InGa2Al2SbAs4 (Cm)

This crystal was derived from InGa2Al2Sb5 (Cm; itself made from AlSb by substitution) by replacing 80% of the Sb by As in an ordered pattern.

PBE: plane-wave DFT (GPAW), gave the structure
HSE06@PBE: hybrid DFT (GPAW), at the PBE geometry
SevenNet-l3i5: machine-learned potential, relaxed for itself

Computing times, on virtual CPUs of a shared server
Method | k-points | One run
PBE (GPAW) | 6×6×6 | 6 min on 8 CPUs
HSE06@PBE (GPAW) | 4×4×4 | 11 min on 8 CPUs
SevenNet-l3i5 | n/a | under 1 s on 1 CPU
One run is the wall time to compute the 10-atom cell from scratch, at fixed geometry with those k-points, plus any analysis of its bands, orbitals and charges, which differs between methods.

The crystal is monoclinic (Cm). Its primitive cell in POSCAR format:
InGa2Al2SbAs4
1.0
0 0 -4.1946
-4.8836 -4.9425 2.0973
-7.6689 4.9352 2.0973
Al Ga In As Sb
2 2 1 4 1
Direct
0.6007 0.7964 0.405
0.393 0.1954 0.5907
0.9997 0.9877 0.0117
0.2079 0.6222 0.7936
0.7972 0.3975 0.1969
0.5922 0.0274 0.1571
0.4075 0.4553 0.3597
0.1986 0.8548 0.5425
0.8002 0.6615 0.939
0.0028 0.2518 0.7539

In has 4 As at 2.65 to 2.67 Å; Ga has 3 As at 2.49 to 2.53 and 1 Sb at 2.67 Å.

Band gap (eV): PBE gives 0.30, HSE06@PBE gives 0.89
Formation energy (eV/atom): PBE gives −0.319, SevenNet-l3i5 gives −0.322
Volume per atom (Å³): PBE gives 26.01, SevenNet-l3i5 gives 26.16
Bulk modulus (GPa): SevenNet-l3i5 gives 56

In PBE the gap is direct; the valence edge is mainly As p and Sb p; the conduction edge is mainly As s and Ga s.

At 0 K, SevenNet-l3i5 finds no imaginary vibration in a supercell of 80 atoms. Its PBE energy of mixing from InGa2Al2Sb5 and InGa2Al2As5 in the Cm structure is +12 meV/atom.